Orthorhombic PtSnSe from first principles

The starting structure is a calculated one from the Materials Cloud three-dimensional crystals database, as copied in the data set Massive Atomic Diversity.

We optimised the atoms and lattice with plane-wave HSE06 in VASP, keeping the symmetry. We then ran GLLB-SC (GPAW) on the result. For comparison we relaxed it with r2SCAN (VASP) and the machine-learned potential PET-OMat-S.

Computing times, on virtual CPUs of a shared Intel Xeon server
Method | k-points | One run
HSE06 (VASP) | 2×2×2 | not given
r2SCAN (VASP) | 4×4×4 | not given
GLLB-SC (GPAW) | 4×4×4 | 3 min on 4 CPUs
rMS-RPBEl (VASP) | 4×4×4 | not given
r2SCAN0 (VASP) | 2×2×2 | not given
PET-OMat-S | n/a | under 1 s on 1 CPU
One run is the wall time to compute the 12-atom cell from scratch, at fixed geometry with those k-points, plus any analysis of its bands, orbitals and charges, which differs between methods. Semilocal runs correct the energies, forces and stresses of HSE06 (VASP) for a coarse k-mesh, and a single run's time leaves them out.

Spin-orbit coupling is left out of the properties listed below, though the crystal holds Pt. The HSE06 k-mesh is coarse, which can put its gap about 0.1 eV off.

{"space_group": "Pca21 (No. 29)", "abc_angstrom": [6.285, 6.301, 6.259], "angles": [90, 90, 90], "sites": [["Se", "4a", 0.1221, 0.1289, 0.3783], ["Sn", "4a", 0.1211, 0.6272, 0.1198], ["Pt", "4a", 0.0024, 0.2429, 0]]}

At 0 K, PET-OMat-S finds no imaginary vibration at the zone centre.

Property | Method and value
Band gap (eV) | HSE06 gives 0.69, r2SCAN gives 0.43, GLLB-SC gives 0.27
Formation energy (eV/atom) | HSE06 gives −0.708, r2SCAN gives −0.642, PET-OMat-S gives −0.561
Volume per atom (Å³) | HSE06 gives 20.66, r2SCAN gives 21.02, PET-OMat-S gives 21.43
Bulk modulus (GPa) | PET-OMat-S gives 104
Harmonic-mean electron mass (m_e) | r2SCAN gives 0.159
Harmonic-mean hole mass (m_e) | r2SCAN gives 0.32

In HSE06 the gap is indirect.